Relaxed structures: Ru3Ni3P4

A uniaxial stress strained Ru3Ni3P4 along [001]. Positive strain is tensile. Indices refer to the conventional cell of the ordered crystal (Pmm2). On the tetragonal axes of the simpler crystal in which Ni and Ru aren't told apart, [001] is of the type <001>. The atoms and the rest of the lattice relaxed, so that the only stress is the imposed one.

Ru3Ni3P4 (Pmm2), spin-polarized, unstable to distortion according to a learned potential, relaxed in PBE:
{"group": "Pmm2", "cell": {"a": 3.311, "b": 6.615, "c": 5.961}, "sites": [["Ni", "1a", 0, 0, 0.3446], ["Ni", "2g", 0, 0.2517, 0.0038], ["P", "1a", 0, 0, 0.764], ["P", "1b", 0, 0.5, 0.7503], ["P", "2h", 0.5, 0.2493, 0.2483], ["Ru", "1b", 0, 0.5, 0.3655], ["Ru", "2h", 0.5, 0.2171, 0.6357]]}

Ru3Ni3P4 (Pmm2), -1.6% uniaxial strain along [001], spin-polarized, relaxed in PBE:
{"group": "Pmm2", "cell": {"a": 3.346, "b": 6.631, "c": 5.865}, "sites": [["Ni", "1a", 0, 0, 0.3463], ["Ni", "2g", 0, 0.25, 0.004], ["P", "1a", 0, 0, 0.7602], ["P", "1b", 0, 0.5, 0.7533], ["P", "2h", 0.5, 0.2501, 0.2467], ["Ru", "1b", 0, 0.5, 0.3654], ["Ru", "2h", 0.5, 0.2167, 0.6367]]}

Ru3Ni3P4 (Pmm2), +0.8% uniaxial strain along [001], relaxed in PBE:
{"group": "Pmm2", "cell": {"a": 3.276, "b": 6.636, "c": 6.008}, "sites": [["Ni", "1a", 0, 0, 0.3421], ["Ni", "2g", 0, 0.2534, 0.0034], ["P", "1a", 0, 0, 0.7681], ["P", "1b", 0, 0.5, 0.7485], ["P", "2h", 0.5, 0.2488, 0.2493], ["Ru", "1b", 0, 0.5, 0.3655], ["Ru", "2h", 0.5, 0.2169, 0.6352]]}

Ru3Ni3P4 (Pmm2), +1.6% uniaxial strain along [001], relaxed in PBE:
{"group": "Pmm2", "cell": {"a": 3.166, "b": 6.777, "c": 6.056}, "sites": [["Ni", "1a", 0, 0, 0.336], ["Ni", "2g", 0, 0.256, 0.002], ["P", "1a", 0, 0, 0.7776], ["P", "1b", 0, 0.5, 0.7469], ["P", "2h", 0.5, 0.2475, 0.2513], ["Ru", "1b", 0, 0.5, 0.364], ["Ru", "2h", 0.5, 0.2202, 0.6345]]}

Ru3Ni3P4 (Pmm2), +1.6% uniaxial strain along [001], other dimensions held, spin-polarized, relaxed in PBE:
{"group": "Pmm2", "cell": {"a": 3.311, "b": 6.615, "c": 6.056}, "sites": [["Ni", "1a", 0, 0, 0.3436], ["Ni", "2g", 0, 0.2528, 0.0038], ["P", "1a", 0, 0, 0.7658], ["P", "1b", 0, 0.5, 0.7479], ["P", "2h", 0.5, 0.2495, 0.2497], ["Ru", "1b", 0, 0.5, 0.3663], ["Ru", "2h", 0.5, 0.2167, 0.6347]]}
